Relaxed structures: FePd3

A uniaxial stress strained FePd3 along [110]. Positive strain is tensile. The atoms and the rest of the lattice relaxed, so that the only stress is the imposed one.

FePd3 (Pm-3m), spin-polarized, relaxed in LDA (our DFT code):
{"group": "Pm-3m", "cell": {"a": 3.788}, "sites": [["Fe", "1a", 0, 0, 0], ["Pd", "3c", 0, 0.5, 0.5]]}

FePd3 (Pm-3m), -0.8% uniaxial strain along [110], spin-polarized, relaxed in PBEsol (Quantum ESPRESSO):
{"group": "Cmmm", "cell": {"a": 5.375, "b": 5.418, "c": 3.851}, "sites": [["Fe", "2a", 0, 0, 0], ["Pd", "2b", 0, 0.5, 0], ["Pd", "4f", 0.25, 0.25, 0.5]]}

FePd3 (Pm-3m), -0.8% uniaxial strain along [110], spin-polarized, relaxed in LDA (our DFT code):
{"group": "Cmmm", "cell": {"a": 5.314, "b": 5.357, "c": 3.807}, "sites": [["Fe", "2a", 0, 0, 0], ["Pd", "2b", 0, 0.5, 0], ["Pd", "4f", 0.25, 0.25, 0.5]]}

FePd3 (Pm-3m), -0.8% uniaxial strain along [110], spin-polarized, relaxed in r2SCAN (our DFT code):
{"group": "Cmmm", "cell": {"a": 5.415, "b": 5.46, "c": 3.879}, "sites": [["Fe", "2a", 0, 0, 0], ["Pd", "2b", 0, 0.5, 0], ["Pd", "4f", 0.25, 0.25, 0.5]]}

FePd3 (Pm-3m), -0.8% uniaxial strain along [110], spin-polarized, relaxed in HSE06 (our DFT code):
{"group": "Cmmm", "cell": {"a": 5.429, "b": 5.472, "c": 3.893}, "sites": [["Fe", "2a", 0, 0, 0], ["Pd", "2b", 0, 0.5, 0], ["Pd", "4f", 0.25, 0.25, 0.5]]}

FePd3 (Pm-3m), -0.8% uniaxial strain along [110], spin-polarized, relaxed in HISS (our DFT code) (doubtful: the run may have ended in a false, metastable or unconverged electronic or spin state):
{"group": "Cmmm", "cell": {"a": 5.425, "b": 5.462, "c": 3.896}, "sites": [["Fe", "2a", 0, 0, 0], ["Pd", "2b", 0, 0.5, 0], ["Pd", "4f", 0.25, 0.25, 0.5]]}

FePd3 (Pm-3m), -1.6% uniaxial strain along [110], spin-polarized, relaxed in PBEsol (Quantum ESPRESSO):
{"group": "Cmmm", "cell": {"a": 5.332, "b": 5.418, "c": 3.869}, "sites": [["Fe", "2a", 0, 0, 0], ["Pd", "2b", 0, 0.5, 0], ["Pd", "4f", 0.25, 0.25, 0.5]]}

FePd3 (Pm-3m), -1.6% uniaxial strain along [110], spin-polarized, relaxed in LDA (our DFT code):
{"group": "Cmmm", "cell": {"a": 5.271, "b": 5.358, "c": 3.826}, "sites": [["Fe", "2a", 0, 0, 0], ["Pd", "2b", 0, 0.5, 0], ["Pd", "4f", 0.25, 0.25, 0.5]]}

FePd3 (Pm-3m), -1.6% uniaxial strain along [110], spin-polarized, relaxed in r2SCAN (our DFT code):
{"group": "Cmmm", "cell": {"a": 5.371, "b": 5.461, "c": 3.897}, "sites": [["Fe", "2a", 0, 0, 0], ["Pd", "2b", 0, 0.5, 0], ["Pd", "4f", 0.25, 0.25, 0.5]]}

FePd3 (Pm-3m), -1.6% uniaxial strain along [110], spin-polarized, relaxed in HSE06 (our DFT code):
{"group": "Cmmm", "cell": {"a": 5.385, "b": 5.471, "c": 3.914}, "sites": [["Fe", "2a", 0, 0, 0], ["Pd", "2b", 0, 0.5, 0], ["Pd", "4f", 0.25, 0.25, 0.5]]}

FePd3 (Pm-3m), -1.6% uniaxial strain along [110], spin-polarized, relaxed in HISS (our DFT code) (doubtful: the cells may be in different spin or electronic states, so their differences needn't come from the stated change):
{"group": "Cmmm", "cell": {"a": 5.381, "b": 5.478, "c": 3.999}, "sites": [["Fe", "2a", 0, 0, 0], ["Pd", "2b", 0, 0.5, 0], ["Pd", "4f", 0.25, 0.25, 0.5]]}

FePd3 (Pm-3m), -2.4% uniaxial strain along [110], spin-polarized, relaxed in PBEsol (Quantum ESPRESSO):
{"group": "Cmmm", "cell": {"a": 5.288, "b": 5.418, "c": 3.888}, "sites": [["Fe", "2a", 0, 0, 0], ["Pd", "2b", 0, 0.5, 0], ["Pd", "4f", 0.25, 0.25, 0.5]]}

FePd3 (Pm-3m), -2.4% uniaxial strain along [110], spin-polarized, relaxed in LDA (our DFT code):
{"group": "Cmmm", "cell": {"a": 5.228, "b": 5.357, "c": 3.845}, "sites": [["Fe", "2a", 0, 0, 0], ["Pd", "2b", 0, 0.5, 0], ["Pd", "4f", 0.25, 0.25, 0.5]]}

FePd3 (Pm-3m), -2.4% uniaxial strain along [110], spin-polarized, relaxed in r2SCAN (our DFT code):
{"group": "Cmmm", "cell": {"a": 5.328, "b": 5.462, "c": 3.916}, "sites": [["Fe", "2a", 0, 0, 0], ["Pd", "2b", 0, 0.5, 0], ["Pd", "4f", 0.25, 0.25, 0.5]]}

FePd3 (Pm-3m), -2.4% uniaxial strain along [110], spin-polarized, relaxed in HSE06 (our DFT code):
{"group": "Cmmm", "cell": {"a": 5.342, "b": 5.471, "c": 3.934}, "sites": [["Fe", "2a", 0, 0, 0], ["Pd", "2b", 0, 0.5, 0], ["Pd", "4f", 0.25, 0.25, 0.5]]}

FePd3 (Pm-3m), -2.4% uniaxial strain along [110], spin-polarized, relaxed in HISS (our DFT code) (doubtful: the cells may be in different spin or electronic states, so their differences needn't come from the stated change):
{"group": "Cmmm", "cell": {"a": 5.337, "b": 5.484, "c": 4.016}, "sites": [["Fe", "2a", 0, 0, 0], ["Pd", "2b", 0, 0.5, 0], ["Pd", "4f", 0.25, 0.25, 0.5]]}

FePd3 (Pm-3m), -2.4% uniaxial strain along [110], other dimensions held, spin-polarized, relaxed in PBEsol (Quantum ESPRESSO):
{"group": "Cmmm", "cell": {"a": 5.288, "b": 5.419, "c": 3.831}, "sites": [["Fe", "2a", 0, 0, 0], ["Pd", "2b", 0, 0.5, 0], ["Pd", "4f", 0.25, 0.25, 0.5]]}

FePd3 (Pm-3m), -2.4% uniaxial strain along [110], other dimensions held, spin-polarized, relaxed in LDA (our DFT code):
{"group": "Cmmm", "cell": {"a": 5.228, "b": 5.357, "c": 3.788}, "sites": [["Fe", "2a", 0, 0, 0], ["Pd", "2b", 0, 0.5, 0], ["Pd", "4f", 0.25, 0.25, 0.5]]}

FePd3 (Pm-3m), -2.4% uniaxial strain along [110], other dimensions held, spin-polarized, relaxed in r2SCAN (our DFT code):
{"group": "Cmmm", "cell": {"a": 5.328, "b": 5.459, "c": 3.86}, "sites": [["Fe", "2a", 0, 0, 0], ["Pd", "2b", 0, 0.5, 0], ["Pd", "4f", 0.25, 0.25, 0.5]]}

FePd3 (Pm-3m), -2.4% uniaxial strain along [110], other dimensions held, spin-polarized, relaxed in HSE06 (our DFT code):
{"group": "Cmmm", "cell": {"a": 5.342, "b": 5.473, "c": 3.87}, "sites": [["Fe", "2a", 0, 0, 0], ["Pd", "2b", 0, 0.5, 0], ["Pd", "4f", 0.25, 0.25, 0.5]]}

FePd3 (Pm-3m), -2.4% uniaxial strain along [110], other dimensions held, spin-polarized, relaxed in HISS (our DFT code) (doubtful: the run may have ended in a false, metastable or unconverged electronic or spin state):
{"group": "Cmmm", "cell": {"a": 5.337, "b": 5.468, "c": 3.867}, "sites": [["Fe", "2a", 0, 0, 0], ["Pd", "2b", 0, 0.5, 0], ["Pd", "4f", 0.25, 0.25, 0.5]]}
